Relaxed structures from a DFT study of Pt on Si's site in Si3N4 (P31c)

They can include metastable forms and reference structures, such as a clean host or a free molecule. Learned potentials proposed many of the starting structures, and made any amorphous part.

A periodic cell (N96PtSi71, charge +2), relaxed in r2SCAN:
168
Lattice="0 13.4278 0 11.6288 6.7139 0 -3.8763 6.7139 -11.2395" pbc="T T T"
Si -2.179 10.575 -11.236
Si 7.52 19.768 -11.208
N -2.906 8.938 -11.09
N 1.256 11.312 -11.024
N 5.3 13.398 -11.032
N -2.439 13.454 -11.009
N 1.206 15.566 -11.028
N -2.624 18.011 -11.026
N 5.163 18.043 -11.047
N 1.422 20.121 -11.025
N 5.079 22.268 -11.03
N 2.72 9.326 -9.712
N -1.668 11.116 -9.698
N 2.854 13.123 -9.712
N -1.157 16.042 -9.72
N 2.188 17.826 -9.718
N 6.731 19.847 -9.687
N -1.043 19.856 -9.72
N 6.06 24.531 -9.716
Si 1.326 12.302 -9.599
Si 6.111 12.828 -9.599
Si -1.615 12.87 -9.583
N 0.011 13.427 -9.596
N 7.753 13.399 -9.604
Si 0.316 15.132 -9.603
Si -2.548 18.994 -9.605
Si 5.205 19.011 -9.591
Si 2.248 19.558 -9.604
N 3.886 20.125 -9.606
Si 4.19 21.835 -9.602
Si 8.098 15.057 -9.52
N 6.605 16 -9.519
N 0.008 8.945 -8.759
N 3.85 15.666 -8.74
N 7.753 22.381 -8.749
Si -0.212 7.257 -8.434
Si 1.581 9.602 -8.436
Si -1.313 9.99 -8.409
Si 3.645 13.971 -8.427
Si -2.301 16.315 -8.446
Si 2.496 16.708 -8.433
Si 7.534 20.706 -8.403
Si 6.396 23.409 -8.434
Si 5.362 16.33 -8.333
N -2.586 8.813 -8.209
N 1.203 11.288 -8.218
N -2.456 13.447 -8.211
N 5.301 13.462 -8.223
N 1.231 15.544 -8.211
N -2.664 18 -8.216
N 5.082 18.016 -8.197
N 1.427 20.156 -8.218
N 5.122 22.247 -8.22
N -1.017 7.012 -6.903
N 2.183 9.027 -6.904
N -1.156 10.807 -6.892
N 6.588 10.81 -6.908
N 2.844 13.729 -6.899
N -1.687 15.741 -6.918
N 6.038 15.732 -6.861
N 2.711 17.526 -6.905
N 6.72 20.446 -6.893
Si 2.241 7.296 -6.789
Si 0.32 11.728 -6.788
Si 8.06 11.723 -6.798
N -0.002 13.427 -6.786
N 7.755 13.43 -6.796
Si -1.628 14.01 -6.791
Si 6.12 13.992 -6.781
Si 1.314 14.547 -6.792
Si 9.087 14.531 -6.768
Si 4.174 18.455 -6.775
N 3.871 20.149 -6.787
Si 5.19 21.267 -6.788
N 3.873 11.188 -5.941
N 0.003 17.904 -5.941
N 7.749 17.894 -5.939
Si -1.349 16.873 -5.655
Si -0.214 6.161 -5.623
Si 2.525 10.152 -5.629
Si 5.444 10.537 -5.628
Si 3.647 12.87 -5.619
Si 6.399 16.872 -5.599
Si 1.571 17.25 -5.627
Si 9.32 17.242 -5.625
Si 7.527 19.583 -5.628
N 1.423 6.692 -5.402
N 5.083 8.85 -5.406
N 1.247 11.313 -5.406
N 8.999 11.313 -5.419
N 5.293 13.397 -5.404
N 1.209 15.563 -5.408
N 8.957 15.557 -5.407
N 5.112 18.02 -5.403
N 9.171 20.114 -5.416
N -1.028 6.405 -4.093
N 2.713 9.327 -4.101
N 6.055 11.111 -4.094
N 2.842 13.123 -4.084
N -1.176 16.031 -4.133
N 6.591 16.042 -4.082
N 2.184 17.827 -4.093
N 9.945 17.814 -4.101
N 6.713 19.821 -4.104
Si 2.246 6.134 -3.982
N 3.872 6.71 -3.976
Si 4.183 8.412 -3.988
Si 1.314 12.303 -3.984
Si 9.068 12.307 -3.999
Si 6.115 12.84 -3.98
N -0.009 13.423 -3.976
N 7.747 13.422 -3.981
Si 0.299 15.123 -4.003
Si 8.06 15.123 -3.983
Si 5.184 19.015 -3.987
Si 9.998 19.542 -4.011
N 7.704 8.927 -3.188
N 0.005 8.951 -3.136
N 3.877 15.659 -3.136
Si 9.252 9.594 -2.929
Si 7.502 7.243 -2.829
Si -0.216 7.27 -2.83
Si 1.578 9.602 -2.827
Si 6.372 9.978 -2.826
Si 3.657 13.978 -2.816
Si 5.451 16.311 -2.809
Si 2.532 16.69 -2.841
Si 10.278 16.692 -2.821
N 1.42 6.722 -2.587
N 5.1 8.825 -2.593
N 1.217 11.286 -2.601
N 8.964 11.27 -2.624
N 5.291 13.438 -2.59
N 8.992 15.542 -2.604
N 1.222 15.558 -2.607
N 5.1 18.001 -2.603
N 9.141 20.105 -2.624
N 9.881 8.895 -1.443
N 2.765 4.065 -1.292
N 6.721 7.019 -1.285
N 2.196 9.029 -1.293
N 6.606 10.785 -1.288
N 2.836 13.779 -1.261
N 10.598 13.768 -1.29
N 6.068 15.731 -1.28
N 10.47 17.513 -1.285
Si 4.232 5.017 -1.182
N 3.88 6.706 -1.167
Si 9.993 7.159 -1.216
Si 2.263 7.304 -1.187
Si 5.191 7.839 -1.171
Si 0.328 11.687 -1.175
Si 8.077 11.702 -1.201
N 0.005 13.39 -1.172
N 7.756 13.405 -1.178
Si 6.123 13.996 -1.172
Si 1.282 14.532 -1.223
Si 9.047 14.556 -1.184
N 0.152 4.65 -0.332
N 3.879 11.199 -0.323
N 7.756 17.9 -0.322
Si 7.522 6.156 -0.009
Pt 10.556 10.005 -0.034
Si 2.539 10.148 -0.012
Si 5.451 10.538 -0.011
Si 3.655 12.884 -0.003
Si 6.409 16.86 -0.005
Si 9.322 17.239 -0.01

A periodic cell (N96PtSi71, charge -2), relaxed in r2SCAN:
168
Lattice="0 13.4278 0 11.6288 6.7139 0 -3.8763 6.7139 -11.2395" pbc="T T T"
Si 2.527 23.569 -11.23
Si 5.445 23.978 -11.234
N 5.298 13.354 -11.056
N -2.876 8.96 -11.039
N 1.255 11.311 -11.013
N -2.429 13.555 -10.982
N 1.207 15.57 -11.022
Pt 6.825 16.849 -10.998
N -2.609 18.003 -11.031
N 5.182 18.088 -11.017
N 1.434 20.12 -11.014
N 5.061 22.288 -11.022
N 2.714 9.324 -9.696
N -1.689 11.153 -9.739
N 2.846 13.119 -9.708
N -1.146 16.066 -9.716
N 2.177 17.825 -9.695
N -1.019 19.833 -9.706
N 6.756 19.878 -9.726
N 6.062 24.555 -9.707
Si 1.318 12.309 -9.597
Si -1.63 12.889 -9.607
Si 6.118 12.896 -9.602
N 0.011 13.438 -9.587
N 7.789 13.369 -9.603
Si 0.316 15.138 -9.595
Si -2.541 18.99 -9.609
Si 5.255 18.989 -9.609
Si 2.271 19.56 -9.593
N 3.9 20.131 -9.57
Si 4.193 21.829 -9.594
Si 7.983 15.083 -9.522
N 6.384 15.549 -9.454
N -0.008 8.96 -8.763
N 3.807 15.647 -8.664
N 7.75 22.395 -8.742
Si -1.366 10.005 -8.47
Si -0.22 7.271 -8.434
Si 1.565 9.605 -8.433
Si 3.64 13.952 -8.406
Si -2.303 16.318 -8.447
Si 5.388 16.267 -8.357
Si 2.491 16.703 -8.406
Si 7.538 20.706 -8.443
Si 6.395 23.43 -8.438
N -2.619 8.829 -8.222
N 1.202 11.293 -8.212
N 5.253 13.364 -8.163
N -2.451 13.463 -8.21
N 1.204 15.555 -8.189
N -2.652 18.001 -8.212
N 5.097 17.988 -8.196
N 1.425 20.173 -8.215
N 5.12 22.266 -8.21
N -1.029 7.031 -6.9
N 2.173 9.031 -6.897
N -1.174 10.808 -6.922
N 6.592 10.809 -6.895
N 2.816 13.707 -6.879
N -1.69 15.745 -6.921
N 2.699 17.545 -6.888
N 6.724 20.447 -6.911
Si 2.246 7.295 -6.787
Si 0.3 11.726 -6.791
Si 8.06 11.737 -6.805
N -0.013 13.427 -6.777
N 7.734 13.438 -6.8
Si -1.64 14.013 -6.786
Si 6.088 13.992 -6.77
Si 1.301 14.552 -6.774
Si 9.061 14.552 -6.798
N 5.962 15.718 -6.79
Si 4.189 18.441 -6.792
N 3.877 20.147 -6.778
Si 5.196 21.267 -6.793
N 0.004 17.921 -5.961
N 3.869 11.186 -5.923
N 7.73 17.886 -5.927
Si -1.353 16.891 -5.665
Si -0.225 6.172 -5.62
Si 2.516 10.158 -5.622
Si 5.449 10.541 -5.615
Si 3.637 12.87 -5.6
Si 6.368 16.859 -5.587
Si 9.311 17.237 -5.641
Si 1.563 17.256 -5.611
Si 7.514 19.58 -5.631
N 1.42 6.701 -5.401
N 5.084 8.851 -5.406
N 1.235 11.318 -5.404
N 9.005 11.342 -5.433
N 5.282 13.381 -5.376
N 1.206 15.567 -5.394
N 8.944 15.553 -5.411
N 5.098 18.028 -5.39
N 9.16 20.102 -5.418
N -1.177 16.063 -4.175
N -1.03 6.411 -4.087
N 2.72 9.333 -4.099
N 6.059 11.105 -4.078
N 2.829 13.121 -4.065
N 6.592 16.051 -4.059
N 2.176 17.835 -4.078
N 9.97 17.791 -4.13
N 6.695 19.837 -4.113
Si 2.241 6.144 -3.971
N 3.87 6.717 -3.971
Si 4.195 8.418 -3.977
Si 1.291 12.313 -3.973
Si 9.063 12.295 -3.979
Si 6.11 12.836 -3.957
N -0.033 13.429 -3.975
N 7.74 13.424 -3.98
Si 0.267 15.143 -3.977
Si 8.055 15.124 -3.98
Si 5.183 19.021 -3.978
Si 9.971 19.521 -3.994
N 7.734 8.913 -3.204
N 0.005 8.956 -3.155
N 3.878 15.667 -3.138
Si 9.327 9.556 -2.854
Si 7.532 7.232 -2.827
Si -0.219 7.274 -2.81
Si 1.574 9.602 -2.827
Si 6.431 9.965 -2.814
Si 3.63 13.993 -2.787
Si 5.447 16.316 -2.794
Si 2.523 16.696 -2.809
Si 10.277 16.69 -2.823
N 1.44 6.781 -2.598
N 5.117 8.832 -2.589
N 1.206 11.285 -2.6
N 8.94 11.258 -2.634
N 5.274 13.438 -2.574
N 1.242 15.538 -2.613
N 8.983 15.552 -2.604
N 5.106 18.009 -2.591
N 9.089 19.953 -2.61
N 9.971 8.828 -1.547
N 2.795 4.036 -1.271
N 6.718 7.014 -1.284
Si 9.963 7.231 -1.251
N 2.221 9.049 -1.305
N 6.629 10.784 -1.276
N 10.608 13.844 -1.279
N 6.054 15.728 -1.265
N 10.476 17.49 -1.28
Si 4.213 5.007 -1.167
N 3.886 6.71 -1.163
Si 2.264 7.32 -1.166
Si 5.2 7.837 -1.169
Si 0.317 11.699 -1.165
Si 8.144 11.685 -1.154
N -0.011 13.376 -1.168
N 7.762 13.411 -1.179
N 2.816 13.796 -1.234
Si 6.136 13.988 -1.166
Si 1.222 14.574 -1.174
Si 9.055 14.565 -1.171
N 0.221 4.766 -0.757
N 3.897 11.208 -0.327
N 7.74 17.892 -0.312
Si 1.544 3.942 -0.062
Si 7.534 6.156 -0.007
Si 2.556 10.158 -0.018
Si 5.474 10.542 -0.008
Si 3.66 12.895 0
Si 11.44 12.951 -0.045

A periodic cell (N96PtSi71, charge -4), relaxed in r2SCAN:
168
Lattice="0 13.4278 0 11.6288 6.7139 0 -3.8763 6.7139 -11.2395" pbc="T T T"
Si 1.618 17.246 -11.235
Si 2.528 23.59 -11.233
Si 5.469 24.034 -11.198
N 5.308 13.346 -11.102
N -2.579 17.968 -11.051
N -2.413 8.786 -11.011
N 1.242 11.314 -11.018
N -2.459 13.48 -11
N 1.225 15.557 -11.016
N 5.037 18.183 -11.005
N 1.451 20.111 -11.029
N 5.082 22.317 -11.018
Pt 6.535 16.609 -10.521
N 2.716 9.354 -9.698
N -1.65 11.128 -9.722
N 2.84 13.127 -9.714
N 7.904 13.349 -9.687
Si 8.051 15.117 -9.654
N -1.142 16.043 -9.715
N 2.171 17.829 -9.681
N -0.949 19.763 -9.71
N 6.723 19.871 -9.699
N 6.084 24.626 -9.7
Si 1.318 12.312 -9.603
Si -1.639 12.854 -9.615
Si 6.164 13.165 -9.575
N 0.002 13.432 -9.588
Si 0.326 15.127 -9.59
Si -2.495 18.96 -9.628
Si 5.198 19.006 -9.591
Si 2.275 19.569 -9.591
Si 4.199 21.865 -9.592
N 3.875 20.19 -9.538
N 6.332 14.997 -9.245
N 0.006 8.947 -8.737
N 3.83 15.642 -8.664
N 7.746 22.401 -8.742
Si -1.363 9.985 -8.462
Si 5.464 16.297 -8.486
Si 6.395 23.479 -8.465
Si -0.217 7.254 -8.441
Si 1.567 9.609 -8.431
Si 3.644 13.944 -8.391
Si -2.304 16.309 -8.442
Si 2.525 16.7 -8.399
Si 7.525 20.711 -8.447
N -2.628 8.841 -8.231
N 1.207 11.296 -8.211
N -2.457 13.463 -8.22
N 1.213 15.557 -8.187
N -2.628 17.99 -8.21
N 5.015 18.026 -8.175
N 1.429 20.17 -8.205
N 5.124 22.295 -8.204
N 5.178 13.232 -8.075
N -1.041 7.023 -6.908
N 2.181 9.038 -6.894
N -1.167 10.805 -6.911
N 6.613 10.8 -6.891
N 2.794 13.707 -6.874
N -1.691 15.739 -6.907
N 2.684 17.543 -6.867
N 6.726 20.467 -6.899
Si 2.245 7.302 -6.783
Si 0.302 11.725 -6.794
Si 8.065 11.748 -6.82
N -0.018 13.425 -6.782
N 7.721 13.442 -6.822
Si -1.644 14.007 -6.795
Si 6.072 14.033 -6.81
Si 1.293 14.554 -6.774
Si 9.04 14.561 -6.831
N 5.975 15.771 -6.821
Si 4.168 18.45 -6.77
Si 5.195 21.283 -6.796
N 3.871 20.166 -6.744
N 3.88 11.186 -5.919
N -0.008 17.918 -5.945
N 7.733 17.904 -5.913
Si -0.236 6.175 -5.625
Si 2.526 10.163 -5.621
Si 5.464 10.546 -5.624
Si 3.659 12.877 -5.625
Si -1.362 16.883 -5.64
Si 6.364 16.873 -5.599
Si 9.312 17.24 -5.64
Si 1.549 17.251 -5.606
Si 7.515 19.595 -5.625
N 1.412 6.703 -5.398
N 5.088 8.859 -5.399
N 1.24 11.314 -5.407
N 9 11.343 -5.432
N 5.289 13.421 -5.378
N 1.188 15.565 -5.391
N 8.951 15.556 -5.419
N 5.1 18.049 -5.373
N 9.166 20.107 -5.417
N -1.169 2.642 -4.13
N -1.031 6.415 -4.087
N 2.719 9.332 -4.098
N 6.069 11.116 -4.087
N 2.846 13.116 -4.092
N 6.604 16.07 -4.057
N 2.172 17.828 -4.078
N 9.966 17.799 -4.12
N 6.707 19.856 -4.097
Si 2.235 6.136 -3.97
N 3.865 6.723 -3.958
Si 4.196 8.421 -3.975
Si 1.309 12.31 -3.978
Si 9.062 12.3 -3.982
Si 6.126 12.854 -3.982
N -0.017 13.425 -3.987
N 7.753 13.436 -4
Si 0.281 15.139 -3.957
Si 8.068 15.135 -3.984
Si 5.188 19.036 -3.965
Si 9.985 19.534 -3.994
N 7.761 8.941 -3.157
N 0.007 8.944 -3.131
N 3.885 15.667 -3.129
Si -0.231 7.259 -2.791
Si 7.55 7.258 -2.815
Si 1.576 9.595 -2.82
Si 9.359 9.594 -2.775
Si 6.435 9.984 -2.811
Si 3.662 13.972 -2.819
Si 5.449 16.328 -2.796
Si 2.525 16.696 -2.798
Si 10.286 16.7 -2.81
N 1.42 6.741 -2.59
N 5.128 8.834 -2.593
N 1.21 11.277 -2.607
N 8.935 11.29 -2.621
N 5.308 13.454 -2.596
N 1.276 15.509 -2.609
N 9.006 15.548 -2.603
N 5.096 18.018 -2.584
N 9.134 20.035 -2.618
N 10.026 8.912 -1.439
N 2.74 4.094 -1.288
N 6.721 7.013 -1.288
N 2.223 9.017 -1.307
N 6.608 10.809 -1.289
N 2.871 13.671 -1.308
N 10.607 13.768 -1.264
N 6.044 15.75 -1.263
N 10.484 17.512 -1.28
Si 4.184 5.009 -1.163
N 3.882 6.715 -1.16
Si 2.243 7.284 -1.156
Si 10.012 7.284 -1.236
Si 5.203 7.835 -1.17
Si 0.331 11.713 -1.159
Si 8.107 11.735 -1.15
N 0.032 13.395 -1.194
N 7.753 13.465 -1.214
Si 6.138 14.013 -1.176
Si 1.344 14.534 -1.157
Si 9.074 14.57 -1.154
N 0.086 4.526 -0.395
N 3.919 11.165 -0.334
N 7.742 17.901 -0.318
Si 1.544 3.794 -0.006
Si 7.551 6.165 -0.006
Si 2.573 10.127 -0.025
Si 11.398 12.826 0.001
Si 3.693 12.853 -0.02

A periodic cell (N96PtSi71, charge -3, atomic moments summing to 0.8 μB), relaxed in r2SCAN:
168
Lattice="0 13.4278 0 11.6288 6.7139 0 -3.8763 6.7139 -11.2395" pbc="T T T"
Si -2.366 10.528 -11.232
Si 7.49 19.562 -11.229
Si 2.518 23.591 -11.236
Si 5.457 24.028 -11.205
N 5.299 13.351 -11.1
N 5.083 18.296 -11.058
N -2.577 8.811 -10.996
N 1.231 11.314 -11.017
N -2.473 13.455 -11.009
N 1.219 15.559 -11.022
N -2.58 17.955 -11.049
N 1.442 20.117 -11.028
N 5.075 22.316 -11.018
Pt 6.252 16.657 -10.676
N 2.709 9.354 -9.703
N -1.676 11.122 -9.712
N 2.839 13.127 -9.713
N -1.143 16.036 -9.717
N 2.187 17.83 -9.691
N -0.959 19.768 -9.706
N 6.723 19.884 -9.681
N 6.074 24.626 -9.704
Si 1.314 12.311 -9.601
Si -1.647 12.855 -9.613
Si 6.169 13.124 -9.594
N 7.909 13.289 -9.645
N -0.005 13.428 -9.591
Si 8.11 15.002 -9.608
Si 0.327 15.124 -9.592
Si -2.474 18.916 -9.614
Si 5.202 19.033 -9.574
Si 2.27 19.572 -9.593
Si 4.192 21.871 -9.591
N 3.869 20.193 -9.541
N 6.429 15.076 -9.376
N 0 8.945 -8.746
N 3.852 15.648 -8.679
N 7.744 22.405 -8.74
Si -1.356 9.988 -8.453
Si 5.481 16.324 -8.513
Si 6.39 23.478 -8.463
Si -0.214 7.252 -8.437
Si 1.564 9.609 -8.434
Si 3.648 13.954 -8.401
Si -2.3 16.293 -8.438
Si 2.535 16.7 -8.406
Si 7.527 20.72 -8.432
N -2.625 8.838 -8.226
N 1.199 11.295 -8.213
N -2.457 13.467 -8.217
N 1.228 15.551 -8.196
N -2.611 17.972 -8.194
N 5.021 18.039 -8.17
N 1.427 20.168 -8.205
N 5.119 22.297 -8.205
N 5.21 13.294 -8.114
N -1.04 7.026 -6.907
N 2.175 9.04 -6.896
N -1.169 10.804 -6.908
N 6.604 10.812 -6.896
N 2.806 13.715 -6.88
N -1.684 15.731 -6.906
N 6.009 15.774 -6.864
N 2.686 17.539 -6.872
N 6.723 20.472 -6.891
Si 2.242 7.306 -6.782
Si 0.302 11.725 -6.791
Si 8.065 11.744 -6.819
N -0.013 13.424 -6.781
N 7.727 13.443 -6.819
Si -1.64 14.002 -6.791
Si 6.081 14.035 -6.805
Si 1.298 14.555 -6.777
Si 9.046 14.559 -6.811
Si 4.162 18.455 -6.766
Si 5.19 21.288 -6.794
N 3.868 20.17 -6.746
N 3.876 11.194 -5.922
N -0.009 17.919 -5.949
N 7.73 17.906 -5.92
Si -0.236 6.173 -5.624
Si 2.524 10.165 -5.623
Si 5.458 10.55 -5.625
Si 3.651 12.883 -5.62
Si -1.362 16.883 -5.648
Si 6.363 16.873 -5.614
Si 9.308 17.245 -5.636
Si 1.549 17.251 -5.609
Si 7.511 19.595 -5.622
N 1.409 6.704 -5.399
N 5.083 8.864 -5.399
N 1.238 11.316 -5.404
N 8.997 11.34 -5.433
N 5.284 13.428 -5.386
N 1.19 15.564 -5.392
N 8.945 15.562 -5.415
N 5.094 18.041 -5.377
N 9.163 20.105 -5.417
N -1.175 2.64 -4.14
N -1.038 6.417 -4.092
N 2.714 9.333 -4.1
N 6.061 11.12 -4.087
N 2.837 13.121 -4.086
N 6.587 16.066 -4.07
N 2.163 17.83 -4.077
N 9.963 17.801 -4.119
N 6.697 19.848 -4.097
Si 2.228 6.138 -3.973
N 3.858 6.723 -3.96
Si 4.19 8.422 -3.977
Si 1.302 12.309 -3.975
Si 9.057 12.305 -3.992
Si 6.114 12.858 -3.981
N -0.023 13.425 -3.98
N 7.744 13.437 -4.001
Si 0.274 15.138 -3.964
Si 8.056 15.138 -3.982
Si 5.176 19.032 -3.967
Si 9.979 19.533 -3.995
N 7.75 8.936 -3.163
N 0.001 8.947 -3.135
N 3.866 15.672 -3.126
Si -0.238 7.264 -2.797
Si 7.536 7.253 -2.817
Si 1.571 9.595 -2.822
Si 9.345 9.589 -2.803
Si 6.425 9.981 -2.817
Si 3.642 13.983 -2.81
Si 5.434 16.329 -2.804
Si 2.507 16.699 -2.796
Si 10.28 16.7 -2.813
N 1.409 6.735 -2.592
N 5.119 8.834 -2.593
N 1.209 11.278 -2.603
N 8.93 11.287 -2.634
N 5.287 13.457 -2.595
N 1.254 15.516 -2.6
N 8.995 15.555 -2.604
N 5.069 18.015 -2.584
N 9.121 20.029 -2.62
N 10.023 8.898 -1.468
N 2.708 4.082 -1.268
N 6.712 7.012 -1.288
N 2.217 9.011 -1.31
N 6.611 10.807 -1.29
N 2.851 13.713 -1.28
N 10.597 13.777 -1.269
N 6.03 15.756 -1.269
N 10.477 17.508 -1.279
Si 4.166 5.005 -1.157
N 3.868 6.71 -1.16
Si 2.231 7.28 -1.161
Si 9.997 7.266 -1.247
Si 5.191 7.831 -1.173
Si 0.327 11.699 -1.156
Si 8.085 11.764 -1.194
N 0.014 13.382 -1.178
N 7.733 13.479 -1.225
Si 6.118 14.024 -1.178
Si 1.3 14.537 -1.158
Si 9.063 14.578 -1.159
N 0.029 4.522 -0.344
N 3.914 11.17 -0.336
N 7.734 17.901 -0.321
Si 7.54 6.162 -0.008
Si 2.575 10.117 -0.03
Si 5.49 10.533 0.001
Si 3.684 12.858 -0.018

A periodic cell (N96PtSi71, charge -1, atomic moments summing to 0.8 μB), relaxed in r2SCAN:
168
Lattice="0 13.4278 0 11.6288 6.7139 0 -3.8763 6.7139 -11.2395" pbc="T T T"
Si 3.654 12.868 -11.237
Si -0.218 19.608 -11.236
Si 2.527 23.571 -11.23
Si 5.445 23.971 -11.232
N -2.903 8.968 -11.06
Pt 6.77 16.812 -11.133
N 1.257 11.315 -11.014
N 5.3 13.357 -11.03
N -2.424 13.541 -10.987
N 1.21 15.572 -11.021
N -2.614 18.009 -11.027
N 5.173 18.087 -11.035
N 1.43 20.123 -11.015
N 5.067 22.283 -11.019
N 2.718 9.326 -9.698
N -1.7 11.141 -9.731
N 2.848 13.119 -9.701
N -1.15 16.061 -9.713
N 2.182 17.825 -9.697
N -1.027 19.84 -9.707
N 6.762 19.839 -9.717
N 6.063 24.536 -9.701
Si 1.32 12.307 -9.593
Si -1.628 12.884 -9.601
Si 6.117 12.857 -9.587
N 0.01 13.433 -9.587
N 7.777 13.37 -9.598
Si 0.316 15.136 -9.596
Si -2.542 18.99 -9.601
Si 5.232 18.995 -9.61
Si 2.262 19.56 -9.595
N 3.894 20.129 -9.582
Si 4.191 21.831 -9.594
Si 8.003 15.072 -9.516
N 6.442 15.662 -9.459
N -0.003 8.959 -8.761
N 3.818 15.646 -8.677
N 7.754 22.381 -8.741
Si -1.356 9.999 -8.456
Si -0.219 7.27 -8.431
Si 1.57 9.605 -8.432
Si 3.644 13.954 -8.403
Si -2.301 16.313 -8.438
Si 2.495 16.702 -8.41
Si 7.539 20.693 -8.434
Si 6.4 23.413 -8.429
Si 5.385 16.272 -8.346
N -2.606 8.817 -8.219
N 1.202 11.292 -8.21
N 5.266 13.381 -8.17
N -2.449 13.454 -8.206
N 1.211 15.551 -8.193
N -2.655 17.996 -8.208
N 5.094 17.99 -8.203
N 1.426 20.17 -8.214
N 5.122 22.254 -8.211
N -1.024 7.025 -6.897
N 2.175 9.028 -6.897
N -1.17 10.808 -6.915
N 6.595 10.805 -6.894
N 2.822 13.712 -6.878
N -1.688 15.743 -6.908
N 2.706 17.541 -6.891
N 6.723 20.441 -6.907
Si 2.245 7.293 -6.785
Si 0.305 11.726 -6.787
Si 8.064 11.73 -6.796
N -0.008 13.426 -6.776
N 7.742 13.433 -6.795
Si -1.635 14.01 -6.784
Si 6.098 13.992 -6.766
Si 9.069 14.547 -6.786
Si 1.305 14.552 -6.776
N 5.978 15.72 -6.795
Si 4.19 18.443 -6.792
N 3.876 20.145 -6.781
Si 5.195 21.263 -6.788
N 3.871 11.186 -5.925
N 0.004 17.914 -5.941
N 7.737 17.89 -5.93
Si -0.222 6.169 -5.616
Si 2.52 10.154 -5.622
Si 5.448 10.538 -5.616
Si 3.643 12.87 -5.603
Si -1.35 16.882 -5.646
Si 6.379 16.863 -5.586
Si 9.316 17.243 -5.633
Si 1.569 17.257 -5.615
Si 7.519 19.581 -5.627
N 1.422 6.695 -5.398
N 5.086 8.849 -5.405
N 1.241 11.316 -5.402
N 9.004 11.331 -5.419
N 5.288 13.383 -5.377
N 1.21 15.568 -5.394
N 8.953 15.558 -5.407
N 5.105 18.029 -5.395
N 9.163 20.108 -5.413
N -1.171 2.623 -4.14
N -1.026 6.414 -4.084
N 2.722 9.334 -4.096
N 6.06 11.11 -4.081
N 2.835 13.12 -4.07
N 6.594 16.051 -4.06
N 2.182 17.832 -4.08
N 9.958 17.808 -4.115
N 6.707 19.836 -4.105
Si 2.246 6.141 -3.971
N 3.874 6.717 -3.971
Si 4.195 8.417 -3.977
Si 1.3 12.31 -3.974
Si 9.068 12.304 -3.98
Si 6.114 12.84 -3.957
N -0.02 13.43 -3.973
N 7.745 13.427 -3.976
Si 0.287 15.137 -3.982
Si 8.06 15.128 -3.979
Si 5.187 19.023 -3.982
Si 9.983 19.537 -3.994
N 7.732 8.926 -3.19
N 0.007 8.965 -3.148
N 3.881 15.662 -3.14
Si 9.311 9.576 -2.85
Si 7.526 7.245 -2.823
Si -0.215 7.284 -2.814
Si 1.578 9.609 -2.823
Si 6.416 9.974 -2.814
Si 3.637 13.987 -2.793
Si 5.449 16.318 -2.797
Si 2.533 16.695 -2.817
Si 10.277 16.698 -2.821
N 1.44 6.777 -2.596
N 5.119 8.83 -2.588
N 1.207 11.292 -2.595
N 8.949 11.268 -2.627
N 5.279 13.442 -2.574
N 1.238 15.55 -2.605
N 8.985 15.557 -2.601
N 5.112 18.011 -2.595
N 9.121 20.036 -2.61
N 9.891 8.868 -1.452
N 2.804 4.038 -1.276
N 6.726 7.018 -1.278
N 2.217 9.048 -1.299
N 6.619 10.791 -1.278
N 10.607 13.842 -1.281
N 6.054 15.732 -1.267
N 10.471 17.503 -1.278
Si 4.226 5.012 -1.172
N 3.892 6.71 -1.164
Si 9.963 7.227 -1.211
Si 2.272 7.32 -1.17
Si 5.203 7.84 -1.166
Si 0.317 11.704 -1.164
Si 8.12 11.7 -1.166
N -0.012 13.392 -1.163
N 7.759 13.418 -1.178
N 2.822 13.793 -1.238
Si 6.133 13.994 -1.164
Si 1.244 14.566 -1.182
Si 9.051 14.57 -1.173
N 0.225 4.762 -0.696
N 3.891 11.207 -0.323
N 7.744 17.893 -0.31
Si 1.587 3.934 -0.063
Si 2.55 10.158 -0.013
Si 5.467 10.545 -0.005
Si 11.441 12.981 -0.039
